Relaxed structures: NiAl

Films of NiAl with (11-20) faces were cut to different thicknesses. Each has the bulk's composition, and bare surfaces. The in-plane lattice was held at the bulk's, and all atoms relaxed.

NiAl (P3m1), relaxed in PBEsol (VASP):
{"group": "P3m1", "cell": {"a": 2.719, "c": 11.687}, "sites": [["Al", "1a", 0, 0, 0.0878], ["Al", "1a", 0, 0, 0.7659], ["Al", "1b", "1/3", "2/3", 0.5654], ["Ni", "1a", 0, 0, 0.4097], ["Ni", "1b", "1/3", "2/3", 0.2459], ["Ni", "1b", "1/3", "2/3", 0.9252]]}

The (11-20) surface of NiAl (P3m1), 4.1 Å film, relaxed in PBEsol (VASP):
18
Lattice="11.6864 0 0 0 4.7088 0 0 0 15.7167" pbc="T T F"
Al 5.095 2.418 6.402
Al 2.717 3.867 6.386
Al 10.66 3.886 6.435
Ni 0.861 2.415 6.66
Ni 8.817 2.397 6.695
Ni 6.915 3.892 6.708
Al 4.997 0.046 7.858
Ni 8.856 0.044 7.858
Al 2.759 1.524 7.858
Ni 6.856 1.537 7.858
Al 10.699 1.504 7.858
Ni 0.879 4.684 7.858
Ni 8.817 2.397 9.022
Ni 6.915 3.892 9.009
Ni 0.861 2.415 9.057
Al 5.095 2.418 9.315
Al 2.717 3.867 9.331
Al 10.66 3.886 9.281

The (11-20) surface of NiAl (P3m1), 5.4 Å film, relaxed in PBEsol (VASP):
24
Lattice="11.6864 0 0 0 4.7088 0 0 0 17.075" pbc="T T F"
Al 5.11 2.394 6.387
Al 2.736 3.857 6.371
Al 10.625 3.914 6.431
Ni 8.834 2.415 6.813
Ni 0.847 2.495 6.783
Ni 6.912 3.823 6.851
Ni 0.907 0.007 7.779
Al 4.99 0.029 7.792
Al 2.767 1.535 7.766
Ni 6.842 1.533 7.833
Al 10.711 1.504 7.843
Ni 8.839 0.039 7.85
Ni 8.839 2.394 9.225
Ni 6.842 3.887 9.242
Al 10.711 3.858 9.232
Ni 0.907 2.361 9.296
Al 4.99 2.383 9.283
Al 2.767 3.889 9.309
Ni 6.912 1.468 10.224
Ni 0.847 0.14 10.292
Ni 8.834 0.06 10.262
Al 10.625 1.559 10.644
Al 5.11 0.04 10.688
Al 2.736 1.503 10.704

The (11-20) surface of NiAl (P3m1), 6.8 Å film, relaxed in PBEsol (VASP):
30
Lattice="11.6864 0 0 0 4.7088 0 0 0 18.4334" pbc="T T F"
Al 6.226 2.442 6.072
Ni 7.218 4.665 6.306
Al 10.402 3.838 6.393
Al 2.823 3.729 6.51
Ni 8.469 2.539 6.848
Ni 0.813 2.616 7.144
Ni 0.741 0.167 7.244
Al 5.153 4.615 7.496
Al 10.476 1.494 7.632
Al 2.776 1.362 7.751
Ni 8.784 4.66 8.048
Ni 6.809 1.451 8.094
Ni 0.698 1.475 9.217
Al 4.826 2.363 9.217
Ni 8.848 2.396 9.217
Al 1.892 3.732 9.217
Ni 6.715 3.791 9.217
Al 10.937 3.843 9.217
Ni 6.809 1.451 10.339
Ni 8.784 4.66 10.385
Al 2.776 1.362 10.682
Al 10.476 1.494 10.802
Al 5.153 4.615 10.937
Ni 0.741 0.167 11.189
Ni 0.813 2.616 11.289
Ni 8.469 2.539 11.585
Al 2.823 3.729 11.923
Al 10.402 3.838 12.04
Ni 7.218 4.665 12.128
Al 6.226 2.442 12.361

The (11-20) surface of NiAl (P3m1), 8.2 Å film, relaxed in PBEsol (VASP):
36
Lattice="11.6864 0 0 0 4.7088 0 0 0 19.7917" pbc="T T F"
Al 5.226 2.364 6.345
Al 2.716 3.92 6.275
Al 10.534 3.912 6.439
Ni 0.834 2.582 6.772
Ni 8.786 2.386 6.88
Ni 6.943 3.815 6.944
Al 2.772 1.57 7.636
Al 4.983 0.024 7.714
Ni 0.893 0.059 7.774
Al 10.696 1.52 7.808
Ni 8.847 0.034 8.006
Ni 6.852 1.488 7.973
Ni 0.928 2.273 9.231
Al 4.999 2.382 9.191
Al 2.719 3.919 9.151
Al 10.758 3.858 9.198
Ni 8.847 2.353 9.303
Ni 6.845 3.92 9.313
Ni 6.845 1.566 10.479
Ni 8.847 4.707 10.489
Al 4.999 0.027 10.601
Al 10.758 1.504 10.594
Al 2.719 1.564 10.641
Ni 0.928 4.627 10.561
Ni 8.847 2.389 11.786
Ni 6.852 3.842 11.819
Ni 0.893 2.414 12.017
Al 10.696 3.875 11.984
Al 4.983 2.378 12.078
Al 2.772 3.925 12.156
Ni 6.943 1.461 12.848
Ni 8.786 0.032 12.911
Ni 0.834 0.228 13.02
Al 5.226 0.009 13.446
Al 10.534 1.558 13.352
Al 2.716 1.565 13.516
